Relaxed structures: LaYHf2O7

Biaxial strain was applied to LaYHf2O7 in the (100) plane. Positive strain is tensile. Indices refer to the conventional cell of the ordered crystal (Imma). On the cubic axes of the simpler crystal in which Y and La aren't told apart, (100) is of the type {110}. The atoms and the rest of the lattice relaxed, so that the only stress is the imposed one.

LaYHf2O7 (Imma), -1% biaxial strain in the (100) plane, relaxed in PBEsol (VASP):
{"group": "Imma", "cell": {"a": 7.376, "b": 7.507, "c": 10.449}, "sites": [["Hf", "4b", 0, 0, 0.5], ["Hf", "4c", 0.25, 0.25, 0.25], ["La", "4a", 0, 0, 0], ["O", "4e", 0, 0.25, 0.1647], ["O", "4e", 0, 0.25, 0.5835], ["O", "4e", 0, 0.25, 0.8645], ["O", "16j", 0.2085, 0.0382, 0.3726], ["Y", "4d", 0.25, 0.25, 0.75]]}

LaYHf2O7 (Imma), -0.5% biaxial strain in the (100) plane, relaxed in PBEsol (VASP):
{"group": "Imma", "cell": {"a": 7.413, "b": 7.477, "c": 10.502}, "sites": [["Hf", "4b", 0, 0, 0.5], ["Hf", "4c", 0.25, 0.25, 0.25], ["La", "4a", 0, 0, 0], ["O", "4e", 0, 0.25, 0.1655], ["O", "4e", 0, 0.25, 0.5837], ["O", "4e", 0, 0.25, 0.8639], ["O", "16j", 0.2083, 0.0383, 0.3729], ["Y", "4d", 0.25, 0.25, 0.75]]}

LaYHf2O7 (Imma), +0.5% biaxial strain in the (100) plane, relaxed in PBEsol (VASP):
{"group": "Imma", "cell": {"a": 7.42, "b": 7.487, "c": 10.607}, "sites": [["Hf", "4b", 0, 0, 0.5], ["Hf", "4c", 0.25, 0.25, 0.25], ["La", "4d", 0.25, 0.25, 0.75], ["O", "4e", 0, 0.25, 0.1661], ["O", "4e", 0, 0.25, 0.583], ["O", "4e", 0, 0.25, 0.8872], ["O", "16j", 0.2116, 0.0423, 0.3766], ["Y", "4a", 0, 0, 0]]}

LaYHf2O7 (Imma), +1% biaxial strain in the (100) plane, relaxed in PBEsol (VASP):
{"group": "Imma", "cell": {"a": 7.392, "b": 7.525, "c": 10.66}, "sites": [["Hf", "4b", 0, 0, 0.5], ["Hf", "4c", 0.25, 0.25, 0.25], ["La", "4d", 0.25, 0.25, 0.75], ["O", "4e", 0, 0.25, 0.1661], ["O", "4e", 0, 0.25, 0.5823], ["O", "4e", 0, 0.25, 0.8876], ["O", "16j", 0.2116, 0.0426, 0.3764], ["Y", "4a", 0, 0, 0]]}

LaYHf2O7 (Imma), +1% biaxial strain in the (100) plane, other dimensions held, relaxed in PBEsol (VASP):
{"group": "Imma", "cell": {"a": 7.448, "b": 7.525, "c": 10.66}, "sites": [["Hf", "4b", 0, 0, 0.5], ["Hf", "4c", 0.25, 0.25, 0.25], ["La", "4d", 0.25, 0.25, 0.75], ["O", "4e", 0, 0.25, 0.1668], ["O", "4e", 0, 0.25, 0.5825], ["O", "4e", 0, 0.25, 0.8872], ["O", "16j", 0.2111, 0.0428, 0.3765], ["Y", "4a", 0, 0, 0]]}
